Cubic ScPdCdZn from first principles

ScPdCdZn was built from ScPdAuZn (F-43m) by replacing Au by Cd.

How was it computed?
We optimised the atoms and lattice with plane-wave r2SCAN in our DFT code, keeping the symmetry. For comparison we relaxed it with the hybrid HSE06 (our DFT code).

Computing times, on virtual CPUs of a shared Intel Xeon server
Method | k-points | One run
r2SCAN (our DFT code) | 11×11×11 | 63 s on 1 CPU
r2SCAN (VASP) | 11×11×11 | not given
mBEEF (VASP) | 11×11×11 | not given
LAK (VASP) | 11×11×11 | not given
HSE03+SOC (our DFT code) | 9×9×9 | 2.6 min on 16 CPUs
HSE06 (our DFT code) | 9×9×9 | 57 s on 6 CPUs
One run is the wall time to compute the 4-atom cell from scratch, at fixed geometry with those k-points, plus any analysis of its bands, orbitals and charges, which differs between methods.

A machine-learned potential finds that this structure, once disturbed, distorts and gains at least 38 meV per atom. The plasma energy is the unscreened one, from the bands' slopes on the Fermi surface, which was sampled on a fine grid of its own, and not on the k-mesh. It is not the plasmon's energy, which is shifted by transitions between bands. Among metals that have been measured, Drude fits to optical data mostly come within 10% of such values for simple and noble metals. They are up to about 40% lower for transition metals and their compounds, and lower still for strongly correlated ones. The product ρλ of resistivity and mean free path follows from the Fermi surface alone, which was sampled on a fine grid of its own, and not on the k-mesh. It assumes one mean free path λ for all electrons, and gives neither ρ nor λ by itself. The smaller it is, the less resistivity a thin film's or wire's surfaces add. As a guide to real films it is rough: among metals that have been measured, fits to resistivity against thickness match it for some, and are larger for most, at times tenfold. HSE06 tends to make a metal's bands too wide and its moments too large, so a GGA is often nearer to measurement.

Where are the atoms?
The crystal is cubic (F-43m). Its primitive cell in POSCAR format:
ScPdCdZn
1.0
0 3.2573 3.2573
3.2573 0 3.2573
3.2573 3.2573 0
Sc Zn Pd Cd
1 1 1 1
Direct
0 0 0
0.5 0.5 0.5
0.75 0.75 0.75
0.25 0.25 0.25

What does the calculation predict?
Property | r2SCAN | HSE06
Formation energy (eV/atom) | −0.467 | −0.524
Volume per atom (Å³) | 17.28 | 17.61
Drude plasma energy (mean over directions), in eV | 5.36 | n/a
Resistivity times mean free path, ρλ (mean over directions), in 10⁻¹⁶ Ω m² | 10.69 | n/a

It has no band gap in r2SCAN. It has none in HSE03+SOC or HSE06 either.

What is known of its stability?
At 0 K, PBEsol in our DFT code finds no imaginary vibration at the zone centre, though the machine-learned potential MACE-MPA-0 finds it unstable, with imaginary vibration in a supercell of 32 atoms (down to 41i cm⁻¹).